Crystal record: CuAg2C3N3Se3 (Cm)

CuAg2C3N3Se3 was modelled from CuCNS (R3m) by replacing 66.7% of the Cu by Ag in an ordered pattern, then replacing S by Se.

Method
r2SCAN: meta-GGA DFT (our DFT code), gave the structure
HSE06: hybrid DFT (VASP), at the r2SCAN geometry
PBEsol: plane-wave DFT (VASP), relaxed for itself

Computing times, on virtual CPUs of a shared AMD EPYC server
Method | k-points | One run
r2SCAN (our DFT code) | 5×4×4 | 2 min on 1 CPU
PBEsol (VASP) | 5×4×4 | not given
r2SCAN+D4 (our DFT code) | 5×4×4 | 78 s on 1 CPU
CAM-B3LYP (our DFT code) | 3×3×3 | 93 s on 2 CPUs
HSE06 (VASP) | 3×3×3 | not given
One run is the wall time to compute the 12-atom cell from scratch, at fixed geometry with those k-points, plus any analysis of its bands, orbitals and charges, which differs between methods.

The formation energy's elemental references include diamond-cubic C.

Structure
The crystal is monoclinic (Cm). Its primitive cell in POSCAR format:
CuAg2C3N3Se3
1.0
1.1776 2.0348 5.7712
-7.4795 -0.0029 0.0007
3.7237 -6.4867 0.0007
C N Se Ag Cu
3 3 3 2 1
Direct
0.4689 0.1667 0.5
0.4295 0.4809 0.1244
0.4295 0.7911 0.8142
0.6704 0.2227 0.5561
0.6301 0.5549 0.1971
0.6301 0.8638 0.8882
0.154 0.0755 0.4088
0.1152 0.3698 0.0143
0.1152 0.6809 0.7032
0.0142 0.0065 0.0137
0.0142 0.6804 0.3399
0.998 0.3299 0.6632

Stability
At 0 K, r2SCAN finds no imaginary vibration at the zone centre, though the machine-learned potential SevenNet-0 finds almost no stiffness against one strain. In r2SCAN it is unstable against its elements.

Properties
Property | r2SCAN | HSE06 | PBEsol
Band gap (eV) | 2.03 | 2.90 | 1.66
Formation energy (eV/atom) | 0.278 | n/a | 0.344
Volume per atom (Å³) | 23.34 | n/a | 22.54
Mean static permittivity | 6.4 | n/a | 6.1

In r2SCAN the gap is indirect; the valence edge is mainly Se p and Cu d. CAM-B3LYP typically makes a semiconductor's gap 2.5 eV too wide. The hybrid CAM-B3LYP in our DFT code disagrees on the band gap, giving 5.51 eV.